BaCo2Al9 (P6/mmm)

The starting structure is that of BaFe2Al9 (P6/mmm), with Fe replaced by Co.

VASP relaxed the atoms and the lattice in PBE, with PBE PAW potentials (Al, Co, Ba_sv_GW), a 520 eV cutoff, Gaussian smearing of 0.1 eV and 4×4×7 k-points along the computed cell's own vectors. The spins are collinear and spin–orbit coupling is left out, so no moment has an orbital part. An atom's moment is the part within a sphere round it, so the atoms' moments needn't add up to the cell's.

Computing times, on virtual CPUs of a shared Intel Xeon server
Method | k-points | Work | Runs | Total CPU time
PBE (VASP) | 4×4×7 | 1 cell of 12 atoms, relaxed | 6 | 2.3 h
A total includes any relaxation, mostly from another method's geometry, and further runs for band edges, spin states, other properties or references, whose cells and meshes can differ.

The PBE formation energy is against the pure elements, each relaxed by the same method, and has no fitted corrections. In a test on known compounds, such values lay typically 0.05 eV per atom from measured enthalpies, and over 0.18 in one case of ten. It doesn't show whether the crystal is stable against other compounds.

The crystal is hexagonal, P6/mmm (No. 191), with a = 7.916 Å, c = 3.973 Å. These and the sites are of the conventional cell, and the computed one has 12 atoms.

Element | Site | Position | Spin moment in PBE (μB)
Al | 3f | 0, 1/2, 0 | 0.00
Al | 6m | 0.2155, 0.4311, 1/2 | 0.00
Co | 2c | 1/3, 2/3, 0 | 0.00
Ba | 1a | 0, 0, 0 | 0.00

Property | Method and value
Net spin moment of the 12-atom cell | PBE gives 0.00 μB
Formation energy | PBE gives −0.423 eV/atom
Volume | PBE gives 17.97 Å³ per atom

In PBE the state given has no atom with a moment of 0.1 μB or more, and no gap or one of under 0.1 eV. Its spins started with sizes of 2.5 μB on Co. The crystal was first relaxed from a start with parallel spins, and two other patterns of signs were then tried at that geometry. Both ended with much the same moments as the first. An order that wasn't tried may lie lower. The relaxation kept the symmetry of the atoms and their starting spins. Any distortions of under 0.02 Å were then averaged out.

The measured lattice constant a is 7.9162 Å (Ryżyńska et al., 2020; one of 2 reports), while PBE gives 7.916 Å. The measured lattice constant c is 3.9702 Å (Ryżyńska et al., 2020; one of 2 reports), while PBE gives 3.973 Å.